Relaxed structures: Sb

The crystal structure of Sb was changed from Pm-3m to P21/m, P63/mmc or R-3m. The composition was held, and the atoms and the lattice relaxed within each structure's symmetry.

Sb (P63/mmc), unstable to distortion according to a learned potential, relaxed in PBE+D3(BJ) (VASP):
{"group": "P6_3/mmc", "cell": {"a": 3.394, "c": 5.21}, "sites": [["Sb", "2c", "1/3", "2/3", 0.25]]}

Sb (R-3m), started as R-3m, relaxed in PBE+D3(BJ) (VASP):
{"group": "R-3m", "cell": {"a": 4.322, "c": 11.012}, "sites": [["Sb", "6c", 0, 0, 0.2631]]}
